Relaxed structures: HgZn3S4

Biaxial strain was applied to HgZn3S4 in the (0001) plane. Positive strain is tensile. Indices refer to the conventional cell of the ordered crystal (P3m1). The atoms and the rest of the lattice relaxed, so that the only stress is the imposed one.

HgZn3S4 (P3m1), -2% biaxial strain in the (0001) plane, relaxed in r2SCAN:
{"group": "P3m1", "cell": {"a": 3.804, "c": 13.066}, "sites": [["Hg", "1a", 0, 0, 0.7606], ["S", "1a", 0, 0, 0.9517], ["S", "1b", "1/3", "2/3", 0.1896], ["S", "1b", "1/3", "2/3", 0.6662], ["S", "1c", "2/3", "1/3", 0.4289], ["Zn", "1b", "1/3", "2/3", 0.0121], ["Zn", "1b", "1/3", "2/3", 0.4898], ["Zn", "1c", "2/3", "1/3", 0.2511]]}

HgZn3S4 (P3m1), -2% biaxial strain in the (0001) plane, relaxed in PBEsol:
{"group": "P3m1", "cell": {"a": 3.781, "c": 12.969}, "sites": [["Hg", "1a", 0, 0, 0.7604], ["S", "1a", 0, 0, 0.9513], ["S", "1b", "1/3", "2/3", 0.1896], ["S", "1b", "1/3", "2/3", 0.6668], ["S", "1c", "2/3", "1/3", 0.4292], ["Zn", "1b", "1/3", "2/3", 0.0117], ["Zn", "1b", "1/3", "2/3", 0.49], ["Zn", "1c", "2/3", "1/3", 0.251]]}

HgZn3S4 (P3m1), -1% biaxial strain in the (0001) plane, relaxed in r2SCAN:
{"group": "P3m1", "cell": {"a": 3.843, "c": 12.978}, "sites": [["Hg", "1a", 0, 0, 0.7592], ["S", "1a", 0, 0, 0.9523], ["S", "1b", "1/3", "2/3", 0.1904], ["S", "1b", "1/3", "2/3", 0.6672], ["S", "1c", "2/3", "1/3", 0.4298], ["Zn", "1b", "1/3", "2/3", 0.0112], ["Zn", "1b", "1/3", "2/3", 0.4892], ["Zn", "1c", "2/3", "1/3", 0.2505]]}

HgZn3S4 (P3m1), -1% biaxial strain in the (0001) plane, relaxed in PBEsol:
{"group": "P3m1", "cell": {"a": 3.82, "c": 12.878}, "sites": [["Hg", "1a", 0, 0, 0.759], ["S", "1a", 0, 0, 0.9519], ["S", "1b", "1/3", "2/3", 0.1904], ["S", "1b", "1/3", "2/3", 0.6678], ["S", "1c", "2/3", "1/3", 0.4302], ["Zn", "1b", "1/3", "2/3", 0.0108], ["Zn", "1b", "1/3", "2/3", 0.4894], ["Zn", "1c", "2/3", "1/3", 0.2504]]}

HgZn3S4 (P3m1), +1% biaxial strain in the (0001) plane, relaxed in r2SCAN:
{"group": "P3m1", "cell": {"a": 3.921, "c": 12.805}, "sites": [["Hg", "1a", 0, 0, 0.7564], ["S", "1a", 0, 0, 0.9535], ["S", "1b", "1/3", "2/3", 0.1918], ["S", "1b", "1/3", "2/3", 0.6692], ["S", "1c", "2/3", "1/3", 0.4318], ["Zn", "1b", "1/3", "2/3", 0.0096], ["Zn", "1b", "1/3", "2/3", 0.4882], ["Zn", "1c", "2/3", "1/3", 0.2494]]}

HgZn3S4 (P3m1), +1% biaxial strain in the (0001) plane, relaxed in PBEsol:
{"group": "P3m1", "cell": {"a": 3.897, "c": 12.699}, "sites": [["Hg", "1a", 0, 0, 0.7561], ["S", "1a", 0, 0, 0.9531], ["S", "1b", "1/3", "2/3", 0.1919], ["S", "1b", "1/3", "2/3", 0.6699], ["S", "1c", "2/3", "1/3", 0.4322], ["Zn", "1b", "1/3", "2/3", 0.0091], ["Zn", "1b", "1/3", "2/3", 0.4884], ["Zn", "1c", "2/3", "1/3", 0.2492]]}

HgZn3S4 (P3m1), +2% biaxial strain in the (0001) plane, relaxed in r2SCAN:
{"group": "P3m1", "cell": {"a": 3.96, "c": 12.72}, "sites": [["Hg", "1a", 0, 0, 0.7549], ["S", "1a", 0, 0, 0.954], ["S", "1b", "1/3", "2/3", 0.1925], ["S", "1b", "1/3", "2/3", 0.6702], ["S", "1c", "2/3", "1/3", 0.4327], ["Zn", "1b", "1/3", "2/3", 0.0089], ["Zn", "1b", "1/3", "2/3", 0.4878], ["Zn", "1c", "2/3", "1/3", 0.249]]}

HgZn3S4 (P3m1), +2% biaxial strain in the (0001) plane, relaxed in PBEsol:
{"group": "P3m1", "cell": {"a": 3.935, "c": 12.612}, "sites": [["Hg", "1a", 0, 0, 0.7546], ["S", "1a", 0, 0, 0.9537], ["S", "1b", "1/3", "2/3", 0.1926], ["S", "1b", "1/3", "2/3", 0.6709], ["S", "1c", "2/3", "1/3", 0.4332], ["Zn", "1b", "1/3", "2/3", 0.0084], ["Zn", "1b", "1/3", "2/3", 0.4879], ["Zn", "1c", "2/3", "1/3", 0.2487]]}

HgZn3S4 (P3m1), +2% biaxial strain in the (0001) plane, other dimensions held, relaxed in r2SCAN:
{"group": "P3m1", "cell": {"a": 3.96, "c": 12.891}, "sites": [["Hg", "1a", 0, 0, 0.7556], ["S", "1a", 0, 0, 0.9532], ["S", "1b", "1/3", "2/3", 0.1918], ["S", "1b", "1/3", "2/3", 0.6697], ["S", "1c", "2/3", "1/3", 0.432], ["Zn", "1b", "1/3", "2/3", 0.0096], ["Zn", "1b", "1/3", "2/3", 0.4885], ["Zn", "1c", "2/3", "1/3", 0.2496]]}

HgZn3S4 (P3m1), +2% biaxial strain in the (0001) plane, other dimensions held, relaxed in PBEsol:
{"group": "P3m1", "cell": {"a": 3.935, "c": 12.788}, "sites": [["Hg", "1a", 0, 0, 0.7552], ["S", "1a", 0, 0, 0.9528], ["S", "1b", "1/3", "2/3", 0.1919], ["S", "1b", "1/3", "2/3", 0.6704], ["S", "1c", "2/3", "1/3", 0.4325], ["Zn", "1b", "1/3", "2/3", 0.009], ["Zn", "1b", "1/3", "2/3", 0.4887], ["Zn", "1c", "2/3", "1/3", 0.2494]]}
